Relaxed structures: Ni2In3

Films of Ni2In3 with (0001) faces were cut to different thicknesses. Each has the bulk's composition, and bare surfaces. The in-plane lattice was held at the bulk's, and all atoms relaxed.

The (0001) surface of Ni2In3 (P-3m1), 15.9 Å film, relaxed in PBEsol (VASP):
15
Lattice="4.3516 0 0 -2.1758 3.7686 0 0 0 27.3118" pbc="T T F"
In 0 2.512 6.512
Ni 2.176 1.256 7.58
In 0 0 8.323
Ni 0 2.512 9.175
In 2.176 1.256 10.216
In 0 2.512 11.795
Ni 2.176 1.256 12.914
In 0 0 13.656
Ni 0 2.512 14.398
In 2.176 1.256 15.516
In 0 2.512 17.096
Ni 2.176 1.256 18.136
In 0 0 18.989
Ni 0 2.512 19.732
In 2.176 1.256 20.799

The (0001) surface of Ni2In3 (P-3m1), 21.1 Å film, relaxed in PBEsol (VASP):
20
Lattice="4.3516 0 0 -2.1758 3.7686 0 0 0 32.5967" pbc="T T F"
In 0 2.512 6.531
Ni 2.176 1.256 7.591
In 0 0 8.33
Ni 0 2.512 9.19
In 2.176 1.256 10.223
In 0 2.512 11.806
Ni 2.176 1.256 12.917
In 0 0 13.671
Ni 0 2.512 14.402
In 2.176 1.256 15.533
In 0 2.512 17.064
Ni 2.176 1.256 18.195
In 0 0 18.925
Ni 0 2.512 19.679
In 2.176 1.256 20.791
In 0 2.512 22.374
Ni 2.176 1.256 23.407
In 0 0 24.267
Ni 0 2.512 25.006
In 2.176 1.256 26.065
